Relaxed structures: RuAl

In RuAl, a fraction x of the Al atoms was replaced by Sn. Every composition used one cell of 8 atoms with 4 of these sites, and the atoms and the lattice relaxed.

Ru4Al3Sn (Im-3m), relaxed in PBEsol (VASP):
{"group": "Im-3m", "cell": {"a": 6.07}, "sites": [["Al", "6b", 0, 0, 0.5], ["Ru", "8c", 0.25, 0.25, 0.25], ["Sn", "2a", 0, 0, 0]]}

Ru2AlSn (P4/mmm), relaxed in r2SCAN (VASP):
{"group": "P4/mmm", "cell": {"a": 4.372, "c": 3.112}, "sites": [["Al", "1b", 0, 0, 0.5], ["Ru", "2f", 0, 0.5, 0], ["Sn", "1d", 0.5, 0.5, 0.5]]}

Ru2AlSn (P4/mmm), relaxed in PBEsol (VASP):
{"group": "P4/mmm", "cell": {"a": 4.357, "c": 3.101}, "sites": [["Al", "1b", 0, 0, 0.5], ["Ru", "2f", 0, 0.5, 0], ["Sn", "1d", 0.5, 0.5, 0.5]]}

Ru4AlSn3 (Im-3m), relaxed in PBEsol (VASP):
{"group": "Im-3m", "cell": {"a": 6.282}, "sites": [["Al", "2a", 0, 0, 0], ["Ru", "8c", 0.25, 0.25, 0.25], ["Sn", "6b", 0, 0, 0.5]]}
